Relaxed structures: HfTi3Si8

Biaxial strain was applied to HfTi3Si8 in the (001) plane. Positive strain is tensile. Indices refer to the conventional cell of the ordered crystal (C222). The atoms and the rest of the lattice relaxed, so that the only stress is the imposed one.

HfTi3Si8 (C222), -1% biaxial strain in the (001) plane, relaxed in PBEsol (GPAW):
{"group": "C222", "cell": {"a": 8.201, "b": 8.532, "c": 4.85}, "sites": [["Hf", "2d", 0, 0, 0.5], ["Si", "4e", 0.1682, 0, 0], ["Si", "4f", 0.1583, 0.5, 0.5], ["Si", "8l", 0.0885, 0.2551, 0.2435], ["Ti", "2b", 0, 0.5, 0], ["Ti", "4k", 0.25, 0.25, 0.748]]}

HfTi3Si8 (C222), +1% biaxial strain in the (001) plane, relaxed in PBEsol (GPAW):
{"group": "C222", "cell": {"a": 8.367, "b": 8.704, "c": 4.812}, "sites": [["Hf", "2d", 0, 0, 0.5], ["Si", "4e", 0.1681, 0, 0], ["Si", "4f", 0.1574, 0.5, 0.5], ["Si", "8l", 0.0896, 0.255, 0.2441], ["Ti", "2b", 0, 0.5, 0], ["Ti", "4k", 0.25, 0.25, 0.748]]}

HfTi3Si8 (C222), +2% biaxial strain in the (001) plane, relaxed in PBEsol (GPAW):
{"group": "C222", "cell": {"a": 8.45, "b": 8.79, "c": 4.796}, "sites": [["Hf", "2d", 0, 0, 0.5], ["Si", "4e", 0.1683, 0, 0], ["Si", "4f", 0.1569, 0.5, 0.5], ["Si", "8l", 0.0901, 0.2549, 0.2443], ["Ti", "2b", 0, 0.5, 0], ["Ti", "4k", 0.25, 0.25, 0.748]]}

HfTi3Si8 (C222), +2% biaxial strain in the (001) plane, other dimensions held, relaxed in PBEsol (GPAW):
{"group": "C222", "cell": {"a": 8.45, "b": 8.79, "c": 4.83}, "sites": [["Hf", "2d", 0, 0, 0.5], ["Si", "4e", 0.1679, 0, 0], ["Si", "4f", 0.157, 0.5, 0.5], ["Si", "8l", 0.0901, 0.2549, 0.2443], ["Ti", "2b", 0, 0.5, 0], ["Ti", "4k", 0.25, 0.25, 0.7481]]}
